Crystal record: BaInTeO6 (P312)

The starting structure is a calculated one from the Alexandria database (agm002298997).

We optimised the atoms and lattice with plane-wave r2SCAN in our DFT code, keeping the symmetry. We then ran the hybrid HSE06 (our DFT code) on the result. For comparison we relaxed it with PBEsol (our DFT code).

Computing times, on virtual CPUs of a shared AMD EPYC server
Method | k-points | One run
r2SCAN (our DFT code) | 7×7×6 | 73 s on 1 CPU
r2SCAN (VASP) | 7×7×6 | not given
PBEsol (our DFT code) | 7×7×6 | 31 s on 1 CPU
MS0 (VASP) | 7×7×6 | not given
r2SCAN (our DFT code, second run) | 7×7×6 | 36 s on 1 CPU
HISS (our DFT code) | 7×7×6 | 55 s on 6 CPUs
HSE06 (our DFT code) | 7×7×6 | 49 s on 6 CPUs
One run is the wall time to compute the 9-atom cell from scratch, at fixed geometry with those k-points, plus any analysis of its bands, orbitals and charges, which differs between methods.

HSE06 tends to make a metal's bands too wide and its moments too large, so a GGA is often nearer to measurement. The density of states is a broadened average over interpolated bands, and can be 20% or more from the value at the Fermi level itself.

The crystal is trigonal (P312). Its primitive cell in JSON:
{"lattice_angstrom": [[5.4744, 0.0, 0.0], [-2.7372, 4.741, 0.0], [0.0, 0.0, 5.6549]], "species": ["O", "O", "O", "O", "O", "O", "In", "Te", "Ba"], "fractional": [[0.3965, 0.0307, 0.6967], [0.9693, 0.3659, 0.6967], [0.6341, 0.6035, 0.6967], [0.9693, 0.6035, 0.3033], [0.6341, 0.0307, 0.3033], [0.3965, 0.3659, 0.3033], [0.3333, 0.6667, 0.5], [0.6667, 0.3333, 0.5], [0.0, 0.0, 0.0]]}

Property | Method and value
Formation energy (eV/atom) | r2SCAN gives −1.687, PBEsol gives −1.584
Volume per atom (Å³) | r2SCAN gives 16.31, PBEsol gives 16.15
Bulk modulus (GPa) | PBEsol gives 78
Density of states at E_F (states/eV per atom) | r2SCAN gives 1.05, HSE06 gives 0.85, PBEsol gives 1.06
Shear modulus (GPa) | PBEsol gives 31

It has no band gap in r2SCAN, and the states at the Fermi level are mainly O p. It has none in HISS or HSE06 either.

At 0 K, PBEsol finds no imaginary vibration at the zone centre, though the machine-learned potential MACE-MPA-0 finds a vibration that is very soft or unstable.